Relaxed structures: HfZr2TiO8

In HfZr2TiO8, every Ti atom was replaced by Ge, Nb or Mo. Each began in the structure of HfZr2TiO8, and the atoms and the lattice relaxed within its symmetry.

HfZr2MoO8 (Pmm2), spin-polarized, relaxed in PBEsol (VASP):
{"group": "Pmm2", "cell": {"a": 3.548, "b": 3.549, "c": 10.108}, "sites": [["Hf", "1a", 0, 0, 0.9967], ["Mo", "1d", 0.5, 0.5, 0.7508], ["O", "1b", 0, 0.5, 0.1375], ["O", "1b", 0, 0.5, 0.3919], ["O", "1b", 0, 0.5, 0.6426], ["O", "1b", 0, 0.5, 0.885], ["O", "1c", 0.5, 0, 0.1061], ["O", "1c", 0.5, 0, 0.3604], ["O", "1c", 0.5, 0, 0.6172], ["O", "1c", 0.5, 0, 0.8593], ["Zr", "1a", 0, 0, 0.5032], ["Zr", "1d", 0.5, 0.5, 0.2491]]}
